Relaxed structures: NdNi4Cu

Biaxial strain was applied to NdNi4Cu in the (001) plane. Positive strain is tensile. The atoms and the rest of the lattice relaxed, so that the only stress is the imposed one.

NdNi4Cu (Cmmm), -1.5% biaxial strain in the (001) plane, spin-polarized, relaxed in PBEsol (VASP) (doubtful: the cells may be in different spin or electronic states, so their differences needn't come from the stated change):
{"group": "Cmmm", "cell": {"a": 4.754, "b": 8.342, "c": 3.995}, "sites": [["Cu", "2c", 0, 0.5, 0.5], ["Nd", "2a", 0, 0, 0], ["Ni", "4f", 0.25, 0.25, 0.5], ["Ni", "4i", 0, 0.326, 0]]}

NdNi4Cu (Cmmm), -0.75% biaxial strain in the (001) plane, spin-polarized, relaxed in PBEsol (VASP) (doubtful: the cells may be in different spin or electronic states, so their differences needn't come from the stated change):
{"group": "Cmmm", "cell": {"a": 4.79, "b": 8.406, "c": 3.968}, "sites": [["Cu", "2c", 0, 0.5, 0.5], ["Nd", "2a", 0, 0, 0], ["Ni", "4f", 0.25, 0.25, 0.5], ["Ni", "4i", 0, 0.3267, 0]]}

NdNi4Cu (Cmmm), +0.75% biaxial strain in the (001) plane, spin-polarized, relaxed in PBEsol (VASP) (doubtful: the cells may be in different spin or electronic states, so their differences needn't come from the stated change):
{"group": "Cmmm", "cell": {"a": 4.862, "b": 8.533, "c": 3.927}, "sites": [["Cu", "2c", 0, 0.5, 0.5], ["Nd", "2a", 0, 0, 0], ["Ni", "4f", 0.25, 0.25, 0.5], ["Ni", "4i", 0, 0.3267, 0]]}

NdNi4Cu (Cmmm), +1.5% biaxial strain in the (001) plane, spin-polarized, relaxed in PBEsol (VASP) (doubtful: the cells may be in different spin or electronic states, so their differences needn't come from the stated change):
{"group": "Cmmm", "cell": {"a": 4.899, "b": 8.596, "c": 3.913}, "sites": [["Cu", "2c", 0, 0.5, 0.5], ["Nd", "2a", 0, 0, 0], ["Ni", "4f", 0.25, 0.25, 0.5], ["Ni", "4i", 0, 0.3249, 0]]}

NdNi4Cu (Cmmm), +1.5% biaxial strain in the (001) plane, other dimensions held, spin-polarized, relaxed in PBEsol (VASP) (doubtful: the cells may be in different spin or electronic states, so their differences needn't come from the stated change):
{"group": "Cmmm", "cell": {"a": 4.899, "b": 8.596, "c": 3.954}, "sites": [["Cu", "2c", 0, 0.5, 0.5], ["Nd", "2a", 0, 0, 0], ["Ni", "4f", 0.25, 0.25, 0.5], ["Ni", "4i", 0, 0.3243, 0]]}
